Relaxed structures: PbP2O6

One point defect at a time was put into PbP2O6: P vacancy (site 1 of 4); H interstitial. The perfect cell has 72 atoms. Its lattice was held, and the atoms relaxed.

PbP2O6 (P21/c), relaxed in HSE06:
{"group": "P2_1/c", "cell": {"a": 7.374, "b": 8.095, "c": 17.576, "beta": 91.12}, "sites": [["O", "4e", 0.0773, 0.073, 0.8139], ["O", "4e", 0.1017, 0.6655, 0.0355], ["O", "4e", 0.1506, 0.1635, 0.1784], ["O", "4e", 0.2034, 0.59, 0.7631], ["O", "4e", 0.2139, 0.6039, 0.6182], ["O", "4e", 0.2471, 0.6524, 0.3857], ["O", "4e", 0.2629, 0.1385, 0.9293], ["O", "4e", 0.2862, 0.5994, 0.1547], ["O", "4e", 0.3098, 0.1746, 0.5385], ["O", "4e", 0.3285, 0.0582, 0.4035], ["O", "4e", 0.4142, 0.0599, 0.8066], ["O", "4e", 0.4288, 0.7469, 0.0419], ["P", "4e", 0.1309, 0.5173, 0.691], ["P", "4e", 0.2517, 0.7137, 0.0894], ["P", "4e", 0.2606, 0.0205, 0.8567], ["P", "4e", 0.362, 0.1974, 0.4581], ["Pb", "4e", 0.0253, 0.6278, 0.8983], ["Pb", "4e", 0.4828, 0.1405, 0.6747]]}

PbP2O6 (P21/c), relaxed in PBEsol:
{"group": "P2_1/c", "cell": {"a": 7.301, "b": 8.031, "c": 17.451, "beta": 91.07}, "sites": [["O", "4e", 0.0828, 0.0685, 0.8113], ["O", "4e", 0.0934, 0.6627, 0.0356], ["O", "4e", 0.1541, 0.1689, 0.1812], ["O", "4e", 0.2033, 0.5941, 0.7643], ["O", "4e", 0.2097, 0.6, 0.6166], ["O", "4e", 0.2531, 0.6587, 0.3871], ["O", "4e", 0.261, 0.1362, 0.9313], ["O", "4e", 0.2822, 0.5995, 0.1568], ["O", "4e", 0.3082, 0.1708, 0.5406], ["O", "4e", 0.3272, 0.0564, 0.4025], ["O", "4e", 0.4257, 0.7454, 0.0399], ["O", "4e", 0.4258, 0.0582, 0.8084], ["P", "4e", 0.1303, 0.5149, 0.6923], ["P", "4e", 0.2473, 0.7128, 0.0895], ["P", "4e", 0.2662, 0.0168, 0.8574], ["P", "4e", 0.3615, 0.1957, 0.459], ["Pb", "4e", 0.0241, 0.6213, 0.897], ["Pb", "4e", 0.4815, 0.1457, 0.6748]]}

PbP2O6 (P21/c), relaxed in r2SCAN:
{"group": "P2_1/c", "cell": {"a": 7.318, "b": 8.028, "c": 17.42, "beta": 91.26}, "sites": [["O", "4e", 0.082, 0.0691, 0.812], ["O", "4e", 0.0979, 0.6642, 0.0353], ["O", "4e", 0.1515, 0.1678, 0.1819], ["O", "4e", 0.2035, 0.5946, 0.7635], ["O", "4e", 0.2088, 0.5989, 0.6166], ["O", "4e", 0.2497, 0.657, 0.3878], ["O", "4e", 0.2597, 0.1373, 0.9314], ["O", "4e", 0.286, 0.6034, 0.1566], ["O", "4e", 0.3107, 0.171, 0.5404], ["O", "4e", 0.329, 0.0578, 0.403], ["O", "4e", 0.4229, 0.0571, 0.8097], ["O", "4e", 0.4274, 0.7492, 0.0408], ["P", "4e", 0.1295, 0.5153, 0.6921], ["P", "4e", 0.2496, 0.7156, 0.0894], ["P", "4e", 0.264, 0.0173, 0.8582], ["P", "4e", 0.3622, 0.1968, 0.4591], ["Pb", "4e", 0.0253, 0.6209, 0.8967], ["Pb", "4e", 0.4808, 0.1459, 0.6758]]}

PbP2O6 (P21/c), relaxed in r2SCAN+rVV10:
{"group": "P2_1/c", "cell": {"a": 7.27, "b": 7.958, "c": 17.26, "beta": 91.35}, "sites": [["O", "4e", 0.0853, 0.0648, 0.8113], ["O", "4e", 0.0952, 0.6664, 0.0346], ["O", "4e", 0.1512, 0.1732, 0.1847], ["O", "4e", 0.2032, 0.5965, 0.7634], ["O", "4e", 0.2053, 0.5922, 0.6151], ["O", "4e", 0.2511, 0.6632, 0.3892], ["O", "4e", 0.2582, 0.1332, 0.9335], ["O", "4e", 0.2857, 0.6088, 0.1573], ["O", "4e", 0.3111, 0.169, 0.5417], ["O", "4e", 0.3297, 0.0608, 0.4021], ["O", "4e", 0.4265, 0.7464, 0.5395], ["O", "4e", 0.4287, 0.0528, 0.8121], ["P", "4e", 0.1281, 0.512, 0.6925], ["P", "4e", 0.2482, 0.7199, 0.0888], ["P", "4e", 0.2663, 0.0127, 0.8596], ["P", "4e", 0.3625, 0.1988, 0.46], ["Pb", "4e", 0.0248, 0.6147, 0.8954], ["Pb", "4e", 0.4797, 0.1467, 0.6769]]}

A neutral P vacancy (site 1 of 4) in PbP2O6 (P21/c), 72-atom cell, spin-polarized, relaxed in HSE06:
71
Lattice="7.3736 0 0.0081 0 8.0946 0 -0.3637 0 17.5724" pbc="T T T"
O 2.24 2.605 0.646
O 0.681 5.41 0.669
O 3.108 5.993 0.743
P 4.661 5.636 0.757
O 5.341 6.971 1.29
P 1.797 5.751 1.6
O 4.904 4.495 1.696
Pb 7.152 2.991 1.788
O 5.483 1.218 2.062
O 1.58 7.225 2.147
P 5.376 7.912 2.576
O 2.018 4.791 2.724
Pb 3.503 2.883 3.048
O 1.048 1.306 3.155
O 6.743 7.475 3.264
P 0.891 7.94 3.39
O 4.269 7.594 3.506
O 5.861 3.362 4.138
O 1.36 7.367 4.682
O 2.999 3.535 5.365
P 6.374 3.933 5.407
O 0.509 3.429 5.543
O 6.273 5.409 5.615
Pb 3.849 6.945 5.947
O 5.3 0.815 6.118
P 1.865 3.873 6.256
O 5.663 3.273 6.668
O 1.753 5.284 6.732
Pb 0.156 7.047 6.859
O 2.389 0.519 7.064
P 5.475 1.799 7.229
O 1.889 2.956 7.554
P 2.602 1.622 8.05
O 4.15 2.01 8.073
O 5.246 6.695 8.127
O 6.596 1.517 8.173
O 2.171 1.434 9.459
O 3.112 6.402 9.48
P 4.569 6.598 9.488
O 0.455 6.654 9.79
O 5.309 5.255 10.155
O 5.015 7.768 10.412
Pb 6.989 1.206 10.509
O 5.183 2.84 10.83
O 1.098 4.815 10.852
O 0.878 6.276 10.883
P 5.106 4.268 11.347
Pb 3.55 1.086 11.678
O 0.85 2.736 12.056
O 3.922 4.561 12.191
P 0.581 4.181 12.256
O 6.398 4.524 12.261
O 5.604 0.793 12.941
O 1.13 4.899 13.437
O 2.732 0.333 14.088
P 6.09 0.164 14.202
O 0.258 0.571 14.269
O 5.905 6.797 14.402
Pb 3.472 5.209 14.505
O 4.943 3.272 14.853
P 1.597 0.13 15.018
O 5.461 0.866 15.482
O 1.438 6.863 15.612
Pb -0.199 5.12 15.815
O 2.074 3.604 15.87
P 5.177 2.342 15.996
O 1.622 1.14 16.248
O 3.855 2.076 16.83
P 2.307 2.459 16.805
O 6.267 2.718 16.943
O 4.724 5.486 16.915

A neutral P vacancy (site 1 of 4) in PbP2O6 (P21/c), 72-atom cell, spin-polarized, relaxed in PBEsol:
71
Lattice="7.3008 0 0.011 0 8.031 0 -0.3531 0 17.4471" pbc="T T T"
O 0.637 5.34 0.634
O 2.203 2.619 0.682
P 4.637 5.579 0.736
O 3.075 5.942 0.699
O 5.328 6.929 1.254
P 1.758 5.704 1.571
O 4.872 4.442 1.7
Pb 7.089 3.023 1.799
O 5.394 1.253 2.04
O 1.53 7.207 2.075
P 5.298 7.872 2.559
O 1.969 4.768 2.731
Pb 3.457 2.832 3.047
O 1.072 1.345 3.168
O 6.654 7.454 3.308
P 0.898 7.901 3.375
O 4.155 7.527 3.455
O 5.776 3.307 4.113
O 1.397 7.283 4.648
O 3.022 3.52 5.371
P 6.29 3.914 5.38
O 0.514 3.412 5.495
O 6.168 5.403 5.564
Pb 3.783 6.856 5.876
O 5.251 0.807 6.036
P 1.861 3.867 6.244
O 5.6 3.268 6.677
O 1.742 5.29 6.715
Pb 0.127 7.067 6.819
O 2.321 0.505 7.008
P 5.43 1.76 7.19
O 1.856 2.957 7.566
P 2.549 1.588 8.031
O 6.577 1.454 8.116
O 4.115 1.947 8.076
O 5.211 6.719 8.067
O 3.041 6.274 9.301
O 2.109 1.376 9.448
P 4.492 6.574 9.413
O 0.39 6.612 9.701
O 5.287 5.256 10.089
O 4.834 7.75 10.378
Pb 6.863 1.164 10.496
O 5.154 2.814 10.695
O 1.122 4.568 10.709
O 1.053 6.243 10.653
P 5.078 4.238 11.266
Pb 3.437 1.256 11.66
O 0.848 2.619 12.09
P 0.633 4.11 12.148
O 3.855 4.475 12.096
O 6.354 4.474 12.21
O 5.549 0.835 12.834
O 1.188 4.89 13.307
O 2.786 0.341 14.007
P 6.033 0.15 14.081
O 0.294 0.536 14.128
O 5.829 6.706 14.243
Pb 3.464 5.214 14.396
O 4.922 3.24 14.715
P 1.624 0.11 14.918
O 5.431 0.824 15.404
O 1.484 6.763 15.508
Pb -0.181 5.02 15.648
O 2.05 3.592 15.741
P 5.16 2.33 15.886
O 1.601 1.113 16.171
P 2.286 2.458 16.707
O 3.845 2.078 16.757
O 6.276 2.716 16.82
O 4.716 5.415 16.759

A neutral P vacancy (site 1 of 4) in PbP2O6 (P21/c), 72-atom cell, spin-polarized, relaxed in r2SCAN:
71
Lattice="7.3183 0 -0.0006 0 8.0285 0 -0.3815 0 17.4162" pbc="T T T"
O 0.669 5.36 0.631
O 2.238 2.634 0.675
P 4.643 5.595 0.722
O 3.094 5.98 0.704
O 5.347 6.934 1.23
P 1.779 5.736 1.562
O 4.871 4.469 1.687
Pb 7.102 3.035 1.789
O 5.426 1.255 2.009
O 1.525 7.23 2.061
P 5.32 7.879 2.521
O 2.004 4.815 2.72
Pb 3.466 2.856 3.055
O 1.052 1.347 3.174
O 6.669 7.46 3.268
O 4.179 7.544 3.41
P 0.889 7.906 3.354
O 5.788 3.305 4.11
O 1.386 7.279 4.615
O 3.025 3.609 5.383
P 6.314 3.93 5.352
O 0.526 3.461 5.459
O 6.184 5.411 5.513
Pb 3.773 6.861 5.85
O 5.238 0.851 6.028
P 1.848 3.912 6.239
O 5.658 3.291 6.657
O 1.701 5.317 6.733
Pb 0.095 7.098 6.756
O 2.333 0.542 6.981
P 5.428 1.8 7.174
O 1.832 2.972 7.525
P 2.552 1.627 7.992
O 4.101 2.021 8.016
O 5.145 6.667 8.048
O 6.542 1.468 8.115
O 2.129 1.411 9.402
O 3.025 6.333 9.429
P 4.482 6.552 9.418
O 0.369 6.461 9.516
O 5.253 5.203 10.065
O 4.929 7.71 10.356
Pb 6.927 1.126 10.477
O 0.794 6.17 10.616
O 5.194 2.763 10.663
O 1.048 4.558 10.698
P 5.066 4.176 11.225
Pb 3.468 1.166 11.619
O 3.84 4.371 12.047
O 0.826 2.626 12.107
P 0.58 4.098 12.149
O 6.325 4.441 12.182
O 5.563 0.834 12.827
O 1.142 4.912 13.268
O 2.772 0.344 14.029
P 6.05 0.146 14.06
O 0.284 0.529 14.129
O 5.85 6.706 14.203
Pb 3.454 5.173 14.34
O 4.905 3.201 14.697
P 1.607 0.107 14.92
O 5.447 0.806 15.379
O 1.457 6.762 15.496
Pb -0.198 5.021 15.621
O 2.053 3.56 15.704
P 5.146 2.296 15.862
O 1.576 1.106 16.166
O 3.827 2.036 16.708
P 2.281 2.441 16.678
O 4.684 5.412 16.724
O 6.242 2.695 16.8

A neutral P vacancy (site 1 of 4) in PbP2O6 (P21/c), 72-atom cell, spin-polarized, relaxed in r2SCAN+rVV10:
71
Lattice="7.27 0 -0.0064 0 7.9577 0 -0.3929 0 17.2554" pbc="T T T"
O 0.655 5.337 0.606
O 2.236 2.639 0.69
P 4.619 5.571 0.692
O 3.076 5.974 0.673
O 5.337 6.915 1.167
P 1.764 5.731 1.532
O 4.84 4.466 1.684
Pb 7.063 3.07 1.795
O 5.386 1.304 1.958
O 1.493 7.232 2.005
P 5.274 7.856 2.461
O 1.994 4.831 2.704
Pb 3.44 2.844 3.05
O 1.046 1.391 3.189
O 6.605 7.44 3.242
O 4.112 7.517 3.322
P 0.877 7.875 3.324
O 5.744 3.272 4.085
O 1.381 7.212 4.563
P 6.282 3.934 5.302
O 0.555 3.496 5.38
O 3.053 3.651 5.378
O 6.133 5.416 5.428
Pb 3.748 6.802 5.769
O 5.208 0.895 5.961
P 1.85 3.942 6.204
O 5.676 3.315 6.638
O 1.693 5.343 6.704
Pb 0.086 7.117 6.677
O 2.31 0.578 6.901
P 5.402 1.819 7.126
O 1.796 2.995 7.482
P 2.527 1.648 7.928
O 4.07 2.057 7.952
O 5.036 6.615 7.96
O 6.502 1.45 8.072
O 2.109 1.412 9.336
O 0.283 6.262 9.291
P 4.401 6.475 9.34
O 2.937 6.305 9.386
O 5.143 5.08 9.918
O 4.902 7.583 10.306
Pb 6.906 1.026 10.425
O 0.676 6.03 10.416
O 5.187 2.651 10.534
O 0.997 4.434 10.558
P 5.003 4.059 11.088
Pb 3.42 1.136 11.537
O 3.759 4.195 11.902
P 0.547 4.034 12.031
O 0.797 2.562 12.057
O 6.241 4.379 12.054
O 5.531 0.836 12.717
O 1.115 4.899 13.11
P 6.02 0.112 13.928
O 2.8 0.329 13.953
O 0.309 0.472 13.988
O 5.804 6.6 14.033
Pb 3.431 5.103 14.177
O 4.878 3.126 14.553
P 1.616 0.068 14.812
O 5.445 0.746 15.271
O 1.472 6.646 15.373
O 2.039 3.493 15.531
Pb -0.204 4.929 15.452
P 5.121 2.239 15.73
O 1.541 1.058 16.065
P 2.261 2.4 16.538
O 4.642 5.349 16.537
O 3.8 1.977 16.572
O 6.211 2.658 16.667

A neutral H interstitial in PbP2O6 (P21/c), 72-atom cell, spin-polarized, relaxed in HSE06:
73
Lattice="7.3736 0 0.0081 0 8.0946 0 -0.3637 0 17.5724" pbc="T T T"
H 6.199 1.907 0.392
O 2.283 2.622 0.678
O 0.973 5.671 0.737
O 3.355 6.399 0.705
P 4.87 5.899 0.792
O 5.638 7.232 1.201
P 2.082 6.145 1.625
O 5.687 1.504 1.845
O 5.04 4.862 1.846
O 1.725 7.625 2.074
Pb -0.031 3.698 2.237
P 5.573 0.14 2.446
O 2.437 5.297 2.794
Pb 3.509 3.057 3.08
O 6.887 7.836 3.246
O 1.218 1.634 3.254
O 4.412 7.959 3.327
P 1.047 0.168 3.373
O 5.692 3.237 4.322
O 1.51 7.575 4.611
O 2.853 3.464 5.382
P 6.238 3.867 5.554
Pb 3.697 7.057 5.592
O 0.368 3.349 5.708
O 6.143 5.344 5.701
O 5.132 0.82 6.156
P 1.758 3.839 6.307
O 1.672 5.27 6.726
O 5.552 3.23 6.849
Pb 0.035 7.033 6.991
O 2.265 0.484 7.12
P 5.348 1.727 7.321
O 1.851 2.96 7.64
P 2.488 1.579 8.112
O 4.928 6.58 8.084
O 6.475 1.347 8.227
O 4.045 1.909 8.203
O 0.543 6.676 9.396
O 2.026 1.367 9.51
O 2.952 6.006 9.487
P 4.493 6.421 9.491
O 5.213 5.107 10.05
P 1.636 6.273 10.33
O 4.692 7.573 10.426
Pb 6.942 0.957 10.583
O 1.348 4.796 10.838
O 5.311 2.756 10.856
P 5.219 4.167 11.334
O 1.875 7.188 11.488
Pb 3.262 1.048 11.811
O 0.841 2.652 11.94
P 0.719 4.121 12.14
O 6.565 4.594 12.067
O 4.076 4.502 12.224
O 5.519 0.455 12.881
O 1.26 4.721 13.387
P 6.048 7.988 14.146
O 2.639 0.511 14.202
O 0.152 0.47 14.28
O 5.992 6.526 14.395
Pb 3.436 5.076 14.476
O 4.983 3.061 14.93
P 1.498 0.122 15.062
O 5.298 0.556 15.397
O 1.452 6.81 15.564
P 5.012 1.993 15.95
O 2.077 3.483 15.852
Pb -0.162 5.053 16.045
O 1.372 1.092 16.331
O 3.692 1.751 16.742
P 2.208 2.359 16.832
O 6.072 2.237 17.037
O 4.926 5.577 16.972

A neutral H interstitial in PbP2O6 (P21/c), 72-atom cell, spin-polarized, relaxed in PBEsol:
73
Lattice="7.3008 0 0.011 0 8.031 0 -0.3531 0 17.4471" pbc="T T T"
H 6.114 1.892 0.487
O 2.223 2.594 0.729
O 0.904 5.542 0.709
P 4.807 5.795 0.743
O 3.286 6.314 0.661
O 5.592 7.137 1.156
P 2.016 6.043 1.601
O 5.612 1.489 1.806
O 4.983 4.745 1.802
O 1.637 7.541 2.026
Pb -0.013 3.61 2.255
P 5.467 0.107 2.41
O 2.392 5.219 2.798
Pb 3.467 2.977 3.048
O 1.192 1.602 3.283
O 6.749 7.746 3.281
O 4.263 7.88 3.257
P 1.005 0.122 3.372
O 5.68 3.193 4.248
O 1.471 7.431 4.601
O 2.937 3.453 5.381
P 6.206 3.869 5.483
O 0.428 3.368 5.63
O 6.072 5.356 5.609
Pb 3.682 6.938 5.575
O 5.134 0.807 6.061
P 1.812 3.854 6.277
O 1.734 5.299 6.692
O 5.529 3.236 6.799
Pb 0.047 7.054 6.924
O 2.236 0.489 7.034
P 5.344 1.707 7.247
O 1.85 2.98 7.633
O 4.874 6.582 7.988
O 6.493 1.327 8.148
P 2.476 1.565 8.062
O 4.048 1.872 8.161
O 0.47 6.658 9.348
O 2.894 6.004 9.399
P 4.449 6.407 9.41
O 2.012 1.329 9.468
O 5.166 5.064 9.936
P 1.586 6.259 10.28
O 4.666 7.547 10.373
Pb 6.88 0.918 10.533
O 5.218 2.704 10.752
O 1.321 4.758 10.77
P 5.124 4.125 11.239
O 1.822 7.17 11.455
Pb 3.222 1.118 11.743
O 0.851 2.611 11.908
O 6.455 4.548 12.021
P 0.699 4.092 12.095
O 3.952 4.469 12.106
O 5.459 0.535 12.788
O 1.214 4.723 13.353
P 6.002 7.94 14.03
O 0.217 0.431 14.1
O 2.715 0.534 14.13
O 5.903 6.459 14.236
Pb 3.463 5.095 14.406
O 4.978 3.066 14.818
P 1.541 0.113 14.95
O 5.332 0.552 15.347
O 1.515 6.726 15.461
O 2.061 3.501 15.768
Pb -0.122 4.973 15.831
P 5.01 2.013 15.872
O 1.332 1.085 16.224
O 3.669 1.736 16.655
P 2.179 2.354 16.742
O 4.86 5.484 16.78
O 6.04 2.287 16.992

A neutral H interstitial in PbP2O6 (P21/c), 72-atom cell, spin-polarized, relaxed in r2SCAN:
73
Lattice="7.3183 0 -0.0006 0 8.0285 0 -0.3815 0 17.4162" pbc="T T T"
H 6.196 2.004 0.416
O 2.298 2.595 0.679
O 0.917 5.618 0.683
P 4.814 5.851 0.729
O 3.301 6.372 0.655
O 5.598 7.182 1.138
P 2.026 6.095 1.574
O 5.586 1.527 1.806
O 4.98 4.809 1.786
O 1.652 7.578 2.028
Pb 7.249 3.75 2.338
P 5.48 0.151 2.391
O 2.392 5.239 2.739
Pb 3.472 2.968 3.021
O 6.775 7.797 3.235
O 4.294 7.884 3.241
O 1.191 1.64 3.273
P 1.003 0.17 3.354
O 5.634 3.149 4.291
O 1.464 7.473 4.575
O 2.844 3.429 5.349
P 6.165 3.832 5.509
Pb 3.67 6.932 5.535
O 6.051 5.314 5.616
O 0.352 3.316 5.701
O 5.082 0.811 6.079
P 1.753 3.822 6.274
O 1.672 5.263 6.673
O 5.468 3.222 6.816
Pb 0.027 7.038 6.891
O 2.212 0.487 7.047
P 5.303 1.699 7.261
O 1.853 2.969 7.63
O 4.851 6.571 7.977
O 6.459 1.328 8.14
P 2.451 1.556 8.067
O 4.019 1.841 8.181
O 0.484 6.623 9.317
O 2.893 5.948 9.388
P 4.434 6.375 9.388
O 1.98 1.326 9.463
O 5.168 5.047 9.905
P 1.584 6.213 10.248
O 4.64 7.504 10.355
Pb 6.886 0.9 10.509
O 5.238 2.699 10.728
O 1.293 4.726 10.743
P 5.133 4.114 11.201
O 1.83 7.117 11.417
Pb 3.222 1.083 11.726
O 0.812 2.608 11.914
O 6.456 4.544 11.978
P 0.674 4.084 12.07
O 3.961 4.454 12.056
O 5.473 0.523 12.78
O 1.201 4.729 13.306
P 6.046 7.932 14
O 0.242 0.411 14.058
O 2.736 0.428 14.117
O 5.946 6.463 14.213
Pb 3.442 5.101 14.342
O 4.961 3.029 14.737
P 1.541 0.077 14.926
O 5.416 0.562 15.324
O 1.464 6.708 15.457
O 2.094 3.463 15.692
P 5.02 2.005 15.804
Pb -0.147 4.959 15.822
O 1.357 1.076 16.168
O 3.694 1.705 16.575
P 2.214 2.335 16.675
O 4.841 5.521 16.748
O 6.042 2.359 16.907

A neutral H interstitial in PbP2O6 (P21/c), 72-atom cell, spin-polarized, relaxed in r2SCAN+rVV10:
73
Lattice="7.27 0 -0.0064 0 7.9577 0 -0.3929 0 17.2554" pbc="T T T"
H 6.18 1.996 0.425
O 3.272 6.367 0.625
O 2.276 2.592 0.69
O 0.892 5.602 0.655
P 4.776 5.822 0.698
O 5.574 7.152 1.09
P 2 6.086 1.545
O 5.561 1.564 1.765
O 4.935 4.795 1.769
O 1.614 7.569 1.99
P 5.432 0.186 2.344
Pb 7.203 3.771 2.318
O 2.37 5.236 2.714
Pb 3.45 2.947 2.997
O 6.701 7.756 3.22
O 4.224 7.863 3.167
P 0.979 0.202 3.335
O 1.164 1.674 3.283
O 5.607 3.102 4.242
O 1.447 7.409 4.537
O 2.861 3.418 5.327
P 6.131 3.818 5.443
O 6.01 5.302 5.513
Pb 3.657 6.852 5.467
O 0.365 3.307 5.657
O 5.051 0.829 6.009
P 1.759 3.82 6.236
O 1.679 5.266 6.615
O 5.434 3.237 6.764
Pb 0.027 7.029 6.798
O 2.193 0.509 6.97
P 5.276 1.709 7.196
O 1.845 2.983 7.603
O 4.796 6.52 7.865
P 2.435 1.557 8.01
O 6.442 1.338 8.064
O 4.001 1.837 8.129
O 0.447 6.543 9.22
O 2.852 5.861 9.279
P 4.386 6.302 9.275
O 1.961 1.303 9.401
O 5.13 4.97 9.769
P 1.548 6.125 10.146
O 4.59 7.418 10.257
Pb 6.83 0.843 10.425
O 5.177 2.629 10.614
O 1.251 4.634 10.629
P 5.067 4.048 11.071
O 1.8 7.018 11.323
Pb 3.181 1.081 11.635
O 0.78 2.543 11.855
O 3.878 4.395 11.902
O 6.373 4.48 11.874
P 0.64 4.022 11.974
O 5.428 0.51 12.658
O 1.166 4.695 13.195
O 0.249 0.378 13.929
P 6.004 7.828 13.865
O 2.744 0.385 14.018
O 5.906 6.355 14.047
Pb 3.418 5.064 14.196
O 4.915 2.96 14.571
P 1.536 0.035 14.81
O 5.378 0.503 15.201
O 1.452 6.592 15.328
O 2.075 3.399 15.523
P 4.989 1.958 15.657
Pb -0.156 4.85 15.656
O 1.343 1.022 16.059
O 3.675 1.671 16.458
P 2.193 2.297 16.535
O 4.78 5.466 16.559
O 6.026 2.328 16.74
